Relaxed structures: AgCO3

In AgCO3, every O atom was replaced by S or Se. Each began in the structure of AgCO3, and the atoms and the lattice relaxed within its symmetry.

AgCS3 (R-3c), unstable to distortion according to a learned potential, relaxed in PBEsol (VASP):
{"group": "R-3c", "cell": {"a": 5.808, "c": 18.761}, "sites": [["Ag", "6b", 0, 0, 0], ["C", "6a", 0, 0, 0.25], ["S", "18e", 0, 0.2922, 0.25]]}

AgCSe3 (R-3c), unstable to distortion according to a learned potential, relaxed in PBEsol (VASP):
{"group": "R-3c", "cell": {"a": 6.109, "c": 19.816}, "sites": [["Ag", "6b", 0, 0, 0], ["C", "6a", 0, 0, 0.25], ["Se", "18e", 0, 0.3027, 0.75]]}
